Relaxed structures: W3MoS5Te3

In W3MoS5Te3, one S atom in 10 (site 4 of 5) was replaced by P or Sb. All runs used one cell of 24 atoms, in which the atoms and the lattice relaxed.

W3MoS5Te3 (P1), relaxed in r2SCAN+D3(BJ):
24
Lattice="1.0324 -3.3046 -5.5703 -1.0325 -3.2992 5.5671 -13.7098 1.6506 -0.3706" pbc="T T T"
W -2.747 -3.304 -4.614
Te -11.582 -1.66 -3.505
S -4.605 -3.303 -3.077
S -8.224 -1.654 -2.881
S -1.589 -3.303 -2.529
Mo -3.24 -4.954 -1.922
Mo -3.24 -1.652 -1.92
W -10.011 -1.647 -1.295
S -11.623 -3.3 -0.631
S -11.623 0.002 -0.63
S -5.033 -4.953 -0.288
S -5.033 -1.651 -0.286
Te -8.27 -3.299 -0.016
Te -8.27 0.003 -0.015
Te -1.709 -4.953 0.315
Te -1.709 -1.651 0.317
W -3.78 -3.302 0.955
W -10.528 -3.303 1.489
W -10.528 -0.002 1.49
Te -12.615 -1.657 2.063
S -5.638 -3.3 2.492
S -9.256 -1.651 2.688
S -2.621 -3.3 3.04
W -11.044 -1.645 4.274

W3MoS5Te3 (started in P1), relaxed in rVV10 (doubtful: it relaxed to a cell whose proportions differ from the given one's by over 8%):
{"group": "Cm", "cell": {"a": 27.573, "b": 3.355, "c": 5.745, "beta": 98.74}, "sites": [["Mo", "2a", 0.3694, 0, 0.6702], ["S", "2a", 0.0735, 0.5, 0.947], ["S", "2a", 0.1826, 0, 0.5265], ["S", "2a", 0.3116, 0.5, 0.4717], ["S", "2a", 0.315, 0, 0.9721], ["S", "2a", 0.4257, 0.5, 0.5529], ["Te", "2a", 0.0551, 0, 0.4332], ["Te", "2a", 0.2008, 0.5, 0.0386], ["Te", "2a", 0.4411, 0, 0.0615], ["W", "2a", 0.128, 0.5, 0.3195], ["W", "2a", 0.128, 0, 0.8196], ["W", "2a", 0.3692, 0.5, 0.1872]]}

P substituting for S (site 4 of 5) in W3MoS5Te3 (P1), 1 in 10, relaxed in r2SCAN+D3(BJ):
24
Lattice="1.0273 -3.312 -5.598 -1.0273 -3.312 5.598 -13.4945 1.6561 -0.3462" pbc="T T T"
W -2.705 -3.312 -4.604
Te -11.411 -1.656 -3.512
S -4.559 -3.312 -3.083
S -8.064 -1.656 -2.903
S -1.569 -3.312 -2.512
Mo -3.218 -4.973 -1.912
Mo -3.218 -1.65 -1.912
W -9.837 -1.656 -1.3
S -11.44 -3.312 -0.629
S -11.44 0 -0.629
S -4.961 -4.981 -0.241
S -4.961 -1.643 -0.241
Te -8.098 -3.313 -0.018
Te -8.098 0.001 -0.017
Te -1.681 -4.966 0.332
Te -1.681 -1.658 0.332
W -3.743 -3.312 0.999
W -10.352 -3.311 1.497
W -10.353 -0.001 1.496
Te -12.444 -1.656 2.086
S -5.59 -3.312 2.533
S -9.089 -1.656 2.694
P -2.557 -3.312 3.094
W -10.865 -1.656 4.294

P substituting for S (site 4 of 5) in W3MoS5Te3 (P1), 1 in 10, relaxed in rVV10 (doubtful: it relaxed to a cell whose proportions differ from the given one's by over 8%):
24
Lattice="1.0203 -3.3656 -5.6842 -1.0201 -3.3656 5.6842 -13.6109 1.6832 -0.3899" pbc="T T T"
W -2.738 -3.365 -4.697
Te -11.547 -1.683 -3.573
S -4.616 -3.365 -3.149
S -8.137 -1.683 -2.967
S -1.579 -3.365 -2.581
Mo -3.248 -5.055 -1.968
Mo -3.248 -1.676 -1.968
W -9.93 -1.683 -1.333
S -11.551 -3.366 -0.645
S -11.552 0 -0.646
S -5.006 -5.062 -0.263
S -5.006 -1.669 -0.263
Te -8.149 -3.366 -0.038
Te -8.149 0.001 -0.038
Te -1.67 -5.046 0.305
Te -1.67 -1.684 0.305
W -3.769 -3.365 0.992
W -10.441 -3.365 1.507
W -10.441 -0.001 1.506
Te -12.573 -1.683 2.111
S -5.642 -3.365 2.554
S -9.155 -1.683 2.716
P -2.561 -3.365 3.111
W -10.95 -1.683 4.346

Sb substituting for S (site 4 of 5) in W3MoS5Te3 (P1), 1 in 10, relaxed in r2SCAN+D3(BJ):
24
Lattice="1.1259 -3.3251 -5.6072 -1.1258 -3.3251 5.6072 -13.7404 1.6627 -0.1482" pbc="T T T"
W -2.805 -3.325 -4.487
Te -11.462 -1.663 -3.483
S -4.68 -3.325 -2.994
S -8.135 -1.663 -2.817
S -1.694 -3.325 -2.373
Mo -3.373 -4.95 -1.774
Mo -3.373 -1.7 -1.774
W -9.932 -1.663 -1.238
S -11.552 -3.326 -0.587
S -11.552 0.001 -0.588
S -5.13 -4.996 -0.135
S -5.13 -1.654 -0.135
Te -8.226 -3.327 0.073
Te -8.227 0.002 0.069
Te -1.86 -4.984 0.495
Te -1.861 -1.666 0.495
W -3.932 -3.325 1.09
W -10.492 -3.328 1.563
W -10.491 0.003 1.562
Te -12.572 -1.662 2.104
S -5.723 -3.325 2.655
S -9.26 -1.662 2.784
Sb -2.362 -3.325 3.354
W -11.061 -1.662 4.364

Sb substituting for S (site 4 of 5) in W3MoS5Te3 (P1), 1 in 10, relaxed in rVV10 (doubtful: it relaxed to a cell whose proportions differ from the given one's by over 8%):
24
Lattice="1.1381 -3.3788 -5.6926 -1.1377 -3.3787 5.6926 -13.8859 1.6902 -0.1501" pbc="T T T"
W -2.833 -3.379 -4.561
Te -11.607 -1.689 -3.53
S -4.735 -3.379 -3.044
S -8.221 -1.689 -2.855
S -1.705 -3.378 -2.417
Mo -3.407 -5.03 -1.808
Mo -3.408 -1.727 -1.808
W -10.043 -1.689 -1.25
S -11.685 -3.38 -0.588
S -11.685 0.002 -0.589
S -5.186 -5.077 -0.141
S -5.187 -1.681 -0.141
Te -8.3 -3.38 0.078
Te -8.301 0.003 0.074
Te -1.86 -5.064 0.497
Te -1.86 -1.693 0.497
W -3.97 -3.379 1.103
W -10.606 -3.382 1.592
W -10.606 0.005 1.59
Te -12.725 -1.688 2.14
S -5.789 -3.379 2.692
S -9.358 -1.688 2.83
Sb -2.363 -3.379 3.402
W -11.184 -1.688 4.436
